Relaxed structures: PdNiSn4

Films of PdNiSn4 with (010) faces were cut to different thicknesses. Each has the bulk's composition, and bare surfaces. Indices refer to the conventional cell of the ordered crystal (P21/c). The in-plane lattice was held at the bulk's, and all atoms relaxed.

PdNiSn4 (P21/c), relaxed in PBEsol:
{"group": "P2_1/c", "cell": {"a": 6.973, "b": 6.965, "c": 5.119, "beta": 90.78}, "sites": [["Ni", "2a", 0, 0, 0], ["Pd", "2d", 0.5, 0, 0.5], ["Sn", "4e", 0.1443, 0.6417, 0.9482], ["Sn", "4e", 0.3383, 0.1301, 0.9719]]}

The (010) surface of PdNiSn4 (P21/c), 3.5 Å film, relaxed in r2SCAN:
6
Lattice="5.1408 0.0081 0 -0.0861 7.016 0 0 0 14.9733" pbc="T T F"
Sn 0.314 5.941 6.602
Sn 2.292 2.315 6.733
Ni 2.57 0.004 7.487
Pd -0.043 3.508 7.487
Sn 2.763 4.709 8.241
Sn 4.741 1.083 8.371

The (010) surface of PdNiSn4 (P21/c), 3.5 Å film, relaxed in PBEsol:
6
Lattice="5.1181 0.0004 0 -0.0963 6.9723 0 0 0 14.9733" pbc="T T F"
Sn 0.312 5.905 6.602
Sn 2.252 2.295 6.725
Ni 2.559 0 7.487
Pd -0.048 3.486 7.487
Sn 2.77 4.677 8.249
Sn 4.709 1.067 8.372

The (010) surface of PdNiSn4 (P21/c), 7.0 Å film, relaxed in r2SCAN:
12
Lattice="5.1408 0.0081 0 -0.0861 7.016 0 0 0 18.4558" pbc="T T F"
Sn 0.682 5.278 6.492
Sn 2.13 2.6 7.025
Ni 2.025 0.218 7.722
Sn 4.655 0.862 8.087
Sn 3.221 5.199 8.113
Pd 5.065 3.413 8.552
Pd 2.495 3.409 9.904
Sn 0.651 5.195 10.343
Sn 2.085 0.858 10.369
Ni 4.595 0.222 10.734
Sn 4.7 2.604 11.431
Sn 3.252 5.282 11.964

The (010) surface of PdNiSn4 (P21/c), 7.0 Å film, relaxed in PBEsol:
12
Lattice="5.1181 0.0004 0 -0.0963 6.9723 0 0 0 18.4558" pbc="T T F"
Sn 0.676 5.219 6.533
Sn 2.158 2.592 7.088
Ni 1.992 0.207 7.743
Sn 4.636 0.848 8.068
Sn 3.205 5.199 8.201
Pd 5.005 3.368 8.541
Pd 2.446 3.368 9.915
Sn 0.646 5.199 10.255
Sn 2.077 0.847 10.388
Ni 4.551 0.207 10.712
Sn 4.717 2.592 11.368
Sn 3.235 5.219 11.923

The (010) surface of PdNiSn4 (P21/c), 10.4 Å film, relaxed in r2SCAN:
18
Lattice="5.1408 0.0081 0 -0.0861 7.016 0 0 0 21.9384" pbc="T T F"
Sn 0.405 5.148 6.448
Sn 2.059 1.303 6.46
Pd 0.242 2.793 7.857
Ni 2.011 6.309 8.122
Sn 2.919 3.882 8.153
Sn 4.482 0.275 8.36
Sn 1.835 1.263 9.808
Sn 0.469 4.801 9.864
Ni 0 0 10.969
Pd 2.527 3.512 10.969
Sn 4.585 2.223 12.074
Sn 3.219 5.761 12.131
Sn 0.573 6.749 13.578
Ni 3.044 0.715 13.817
Sn 2.136 3.142 13.786
Pd 4.812 4.232 14.081
Sn 4.649 1.876 15.49
Sn 2.996 5.721 15.478

The (010) surface of PdNiSn4 (P21/c), 10.4 Å film, relaxed in PBEsol:
18
Lattice="5.1181 0.0004 0 -0.0963 6.9723 0 0 0 21.9384" pbc="T T F"
Sn 0.507 4.842 6.442
Sn 2.184 1.532 6.534
Ni 1.968 6.353 7.938
Pd 0.236 2.705 8.143
Sn 4.546 0.131 8.294
Sn 2.928 3.958 8.255
Sn 2.007 1.109 9.901
Sn 0.404 4.742 9.998
Ni 0 0 10.969
Pd 2.511 3.486 10.969
Sn 4.618 2.231 11.941
Sn 3.015 5.864 12.037
Sn 0.475 6.842 13.644
Sn 2.093 3.014 13.683
Pd 4.785 4.268 13.795
Ni 3.054 0.619 14
Sn 2.838 5.441 15.404
Sn 4.515 2.13 15.497

The (010) surface of PdNiSn4 (P21/c), 13.9 Å film, relaxed in r2SCAN:
24
Lattice="5.1408 0.0081 0 -0.0861 7.016 0 0 0 25.4209" pbc="T T F"
Sn 0.61 5.535 6.41
Sn 2.294 2.28 6.747
Pd 4.921 3.283 7.498
Ni 2.309 0.015 7.734
Sn 4.83 0.648 8.322
Sn 2.813 4.677 8.38
Sn 2.235 1.245 10.013
Sn 0.175 4.815 10.026
Ni 5.119 0.174 10.965
Pd 2.527 3.706 11.001
Sn 4.919 2.552 11.828
Sn 2.804 6.208 11.967
Sn 0.233 6.204 13.454
Sn 2.348 2.548 13.593
Pd -0.044 3.702 14.42
Ni 2.548 0.17 14.456
Sn 4.806 1.249 15.408
Sn 2.745 4.819 15.395
Sn 0.243 4.673 17.041
Sn 2.259 0.644 17.099
Ni 4.879 0.019 17.687
Pd 2.351 3.279 17.923
Sn 4.864 2.284 18.673
Sn 3.181 5.539 19.011

The (010) surface of PdNiSn4 (P21/c), 13.9 Å film, relaxed in PBEsol:
24
Lattice="5.1181 0.0004 0 -0.0963 6.9723 0 0 0 25.4209" pbc="T T F"
Sn 0.596 5.466 6.466
Sn 2.25 2.279 6.806
Pd 4.868 3.226 7.54
Ni 2.281 0.009 7.763
Sn 4.792 0.624 8.36
Sn 2.828 4.67 8.434
Sn 2.215 1.255 10.023
Sn 0.202 4.789 10.047
Ni 5.114 0.165 10.986
Pd 2.521 3.686 11.025
Sn 4.885 2.523 11.843
Sn 2.793 6.172 11.967
Sn 0.234 6.172 13.454
Sn 2.326 2.523 13.578
Ni 2.555 0.165 14.435
Pd -0.038 3.686 14.396
Sn 4.774 1.255 15.398
Sn 2.761 4.79 15.374
Sn 0.269 4.67 16.987
Sn 2.233 0.623 17.061
Ni 4.84 0.009 17.658
Pd 2.308 3.226 17.881
Sn 4.809 2.279 18.615
Sn 3.155 5.466 18.954
